Relaxed structures: LaNiO3

In LaNiO3, one Ni atom in 8 was replaced by Li or P. All runs used one cell of 40 atoms, in which the atoms and the lattice relaxed.

Li substituting for Ni in LaNiO3 (R-3c), 1 in 8, spin-polarized, relaxed in r2SCAN:
{"group": "R-3", "cell": {"a": 10.876, "c": 13.064}, "sites": [["La", "6c", 0, 0, 0.2481], ["La", "18f", 0.0089, 0.5058, 0.749], ["Li", "3a", 0, 0, 0], ["Ni", "3b", 0, 0, 0.5], ["Ni", "9d", 0, 0.5, 0.5], ["Ni", "9e", 0, 0.5, 0], ["O", "18f", 0.0015, 0.7259, 0.247], ["O", "18f", 0.0031, 0.7762, 0.748], ["O", "18f", 0.0517, 0.8875, 0.4167], ["O", "18f", 0.0711, 0.1746, 0.9139]]}

Li substituting for Ni in LaNiO3 (R-3c), 1 in 8, spin-polarized, relaxed in PBEsol (doubtful):
{"group": "R-3", "cell": {"a": 10.805, "c": 12.927}, "sites": [["La", "6c", 0, 0, 0.2482], ["La", "18f", 0.0096, 0.5066, 0.7491], ["Li", "3a", 0, 0, 0], ["Ni", "3b", 0, 0, 0.5], ["Ni", "9d", 0, 0.5, 0.5], ["Ni", "9e", 0, 0.5, 0], ["O", "18f", 0.0014, 0.7753, 0.7476], ["O", "18f", 0.0029, 0.7263, 0.2478], ["O", "18f", 0.0527, 0.8866, 0.4161], ["O", "18f", 0.0718, 0.1738, 0.9141]]}

Li substituting for Ni in LaNiO3 (R-3c), 1 in 8, spin-polarized, relaxed in HSE06:
{"group": "R-3", "cell": {"a": 10.877, "c": 13.036}, "sites": [["La", "6c", 0, 0, 0.2492], ["La", "18f", 0.0092, 0.5058, 0.749], ["Li", "3a", 0, 0, 0], ["Ni", "3b", 0, 0, 0.5], ["Ni", "9d", 0, 0.5, 0.5], ["Ni", "9e", 0, 0.5, 0], ["O", "18f", 0.0014, 0.2764, 0.754], ["O", "18f", 0.0056, 0.7782, 0.7493], ["O", "18f", 0.0477, 0.8872, 0.4175], ["O", "18f", 0.0697, 0.1759, 0.9139]]}

P substituting for Ni in LaNiO3 (R-3c), 1 in 8, spin-polarized, relaxed in r2SCAN:
{"group": "R-3", "cell": {"a": 10.931, "c": 13.102}, "sites": [["La", "6c", 0, 0, 0.2531], ["La", "18f", 0.0016, 0.5036, 0.2487], ["Ni", "3b", 0, 0, 0.5], ["Ni", "9d", 0, 0.5, 0.5], ["Ni", "9e", 0, 0.5, 0], ["O", "18f", 0.0005, 0.7247, 0.2456], ["O", "18f", 0.0058, 0.7791, 0.7481], ["O", "18f", 0.047, 0.1463, 0.9245], ["O", "18f", 0.0526, 0.8893, 0.418], ["P", "3a", 0, 0, 0]]}

P substituting for Ni in LaNiO3 (R-3c), 1 in 8, spin-polarized, relaxed in PBEsol (doubtful):
{"group": "R-3", "cell": {"a": 10.836, "c": 12.944}, "sites": [["La", "6c", 0, 0, 0.2525], ["La", "18f", 0.0051, 0.5047, 0.2491], ["Ni", "3b", 0, 0, 0.5], ["Ni", "9d", 0, 0.5, 0.5], ["Ni", "9e", 0, 0.5, 0], ["O", "18f", 0.0003, 0.7255, 0.2497], ["O", "18f", 0.0004, 0.7755, 0.7497], ["O", "18f", 0.0447, 0.1473, 0.9235], ["O", "18f", 0.0607, 0.8934, 0.4173], ["P", "3a", 0, 0, 0]]}

P substituting for Ni in LaNiO3 (R-3c), 1 in 8, spin-polarized, relaxed in HSE06:
{"group": "R-3", "cell": {"a": 10.942, "c": 13.076}, "sites": [["La", "6c", 0, 0, 0.2523], ["La", "18f", 0.0014, 0.5043, 0.2492], ["Ni", "3b", 0, 0, 0.5], ["Ni", "9d", 0, 0.5, 0.5], ["Ni", "9e", 0, 0.5, 0], ["O", "18f", 0.0033, 0.2787, 0.7558], ["O", "18f", 0.0101, 0.7827, 0.749], ["O", "18f", 0.0425, 0.1445, 0.9248], ["O", "18f", 0.0485, 0.8895, 0.4193], ["P", "3a", 0, 0, 0]]}
